Crystal record: KEuCo4P4 (Cmmm)

The starting structure is that of KBaFe4As4 (Cmmm), with Ba replaced by Eu, As replaced by P, and Fe replaced by Co.

Method
VASP relaxed the atoms and the lattice in PBE+U, with PBE PAW potentials (P, K_sv, Co, Eu), a 520 eV cutoff, Gaussian smearing of 0.1 eV, U = 6 eV on Eu f and 6×6×5 k-points along the computed cell's own vectors. The spins are collinear and spin–orbit coupling is left out, so no moment has an orbital part. An atom's moment is the part within a sphere round it, so the atoms' moments needn't add up to the cell's. In a test, a search of spin orders like the one below ended with antiparallel spins for three in four known antiferromagnets, and with parallel ones for seven in eight ferromagnets.

Computing times, on virtual CPUs of a shared server
Method | k-points | Work | Runs | Total CPU time
PBE+U (VASP) | 6×6×5 | 1 cell of 10 atoms, relaxed | 9 | 10 h
A total includes any relaxation, mostly from another method's geometry, and further runs for band edges, spin states, other properties or references, whose cells and meshes can differ.

The PBE+U formation energy is against the pure elements, each relaxed by the same method, and has no fitted corrections. In a test on known compounds, such values lay typically 0.05 eV per atom from measured enthalpies, and over 0.18 in one case of ten. It doesn't show whether the crystal is stable against other compounds.

Structure
The crystal is orthorhombic, Cmmm (No. 65), with a = 5.252 Å, b = 12.183 Å, c = 5.269 Å. These and the sites are of the conventional cell, and the computed one has 10 atoms.

Element | Site | Position | Spin moment in PBE+U (μB)
P | 4i | 0, 0.3464, 0 | −0.01
P | 4j | 0, 0.1524, 1/2 | −0.01
K | 2a | 0, 0, 0 | 0.00
Co | 8m | 1/4, 1/4, 0.2509 | 0.18
Eu | 2c | 0, 1/2, 1/2 | 6.73

Results
Net spin moment of the 10-atom cell: PBE+U gives 7.77 μB
Formation energy: PBE+U gives −0.717 eV/atom
Volume: PBE+U gives 16.86 Å³ per atom

In PBE+U the state given has parallel spins, and no gap or one of under 0.1 eV. Its spins started with sizes of 2.5 μB on Co and 7 μB on Eu. The crystal was first relaxed from a start with the spin of Eu opposed to those of the 3d metals, and two other patterns of signs were then tried at that geometry. The lower lay 8 meV per atom of Eu below the first state, so it was relaxed in its turn and is the one given. The first had parallel spins, with a net moment of 6.52 μB for this cell. So small a difference leaves the true order open. The relaxation kept the symmetry of the atoms and their starting spins. Any distortions of under 0.02 Å were then averaged out.